Relaxed structures: MnNi6Zn

In MnNi6Zn, every Zn atom was replaced by Mg, Ga, Cd or Hg. Each began in the structure of MnNi6Zn, and the atoms and the lattice relaxed within its symmetry.

MnNi6Mg (P-6m2), spin-polarized, relaxed in PBEsol (VASP):
{"group": "P-6m2", "cell": {"a": 5.036, "c": 4.077}, "sites": [["Mg", "1d", "1/3", "2/3", 0.5], ["Mn", "1a", 0, 0, 0], ["Ni", "3j", 0.5059, 0.0119, 0], ["Ni", "3k", 0.3365, 0.1683, 0.5]]}

MnNi6Cd (P-6m2), spin-polarized, relaxed in PBEsol (VASP):
{"group": "P-6m2", "cell": {"a": 5.115, "c": 4.115}, "sites": [["Cd", "1d", "1/3", "2/3", 0.5], ["Mn", "1a", 0, 0, 0], ["Ni", "3j", 0.5092, 0.0184, 0], ["Ni", "3k", 0.3374, 0.1687, 0.5]]}

MnNi6Hg (P-6m2), spin-polarized, relaxed in PBEsol (VASP):
{"group": "P-6m2", "cell": {"a": 5.138, "c": 4.134}, "sites": [["Hg", "1d", "1/3", "2/3", 0.5], ["Mn", "1a", 0, 0, 0], ["Ni", "3j", 0.51, 0.0199, 0], ["Ni", "3k", 0.3382, 0.1691, 0.5]]}

MnNi6Hg (P-6m2), held on the lattice of MnNi6Zn, spin-polarized, relaxed in r2SCAN (VASP):
{"group": "P-6m2", "cell": {"a": 5.034, "c": 4.075}, "sites": [["Hg", "1d", "1/3", "2/3", 0.5], ["Mn", "1a", 0, 0, 0], ["Ni", "3j", 0.5092, 0.0183, 0], ["Ni", "3k", 0.3406, 0.1703, 0.5]]}

MnNi6Hg (P-6m2), held on the lattice of MnNi6Zn, spin-polarized, relaxed in PBEsol (VASP):
{"group": "P-6m2", "cell": {"a": 4.979, "c": 4.046}, "sites": [["Hg", "1d", "1/3", "2/3", 0.5], ["Mn", "1a", 0, 0, 0], ["Ni", "3j", 0.5087, 0.0173, 0], ["Ni", "3k", 0.3366, 0.1683, 0.5]]}
